Relaxed structures: UOSe

One point defect at a time was put into UOSe: Se vacancy; U vacancy; Li interstitial. The perfect cell has 24 atoms. In each cell the atoms and the lattice relaxed.

A neutral Se vacancy in UOSe (P4/nmm), 24-atom cell, spin-polarized, relaxed in PBEsol:
{"group": "I4mm", "cell": {"a": 7.68, "c": 13.683}, "sites": [["O", "8d", 0, 0.2444, 0.496], ["O", "8d", 0, 0.2489, 0.9996], ["Se", "2a", 0, 0, 0.815], ["Se", "4b", 0, 0.5, 0.3149], ["Se", "8c", 0.2424, 0.2424, 0.1877], ["U", "2a", 0, 0, 0.094], ["U", "2a", 0, 0, 0.5946], ["U", "4b", 0, 0.5, 0.0921], ["U", "8c", 0.2459, 0.2459, 0.9087]]}

A neutral U vacancy in UOSe (P4/nmm), 24-atom cell, spin-polarized, relaxed in PBEsol:
{"group": "I4mm", "cell": {"a": 7.574, "c": 13.825}, "sites": [["O", "8d", 0, 0.2459, 0.2464], ["O", "8d", 0, 0.2704, 0.758], ["Se", "2a", 0, 0, 0.4294], ["Se", "2a", 0, 0, 0.9318], ["Se", "4b", 0, 0.5, 0.4387], ["Se", "8c", 0.2473, 0.2473, 0.065], ["U", "2a", 0, 0, 0.1518], ["U", "4b", 0, 0.5, 0.1591], ["U", "8c", 0.2481, 0.2481, 0.8391]]}

A neutral Li interstitial in UOSe (P4/nmm), 24-atom cell, spin-polarized, relaxed in PBEsol:
{"group": "I-4m2", "cell": {"a": 7.674, "c": 14.216}, "sites": [["Li", "2c", 0, 0.5, 0.25], ["O", "2a", 0, 0, 0], ["O", "2b", 0, 0, 0.5], ["O", "4f", 0, 0.5, 0.0022], ["O", "8g", 0.2483, 0.2483, 0], ["Se", "8i", 0, 0.2369, 0.3194], ["Se", "8i", 0, 0.2512, 0.8168], ["U", "8i", 0, 0.2462, 0.0896], ["U", "8i", 0, 0.2532, 0.59]]}
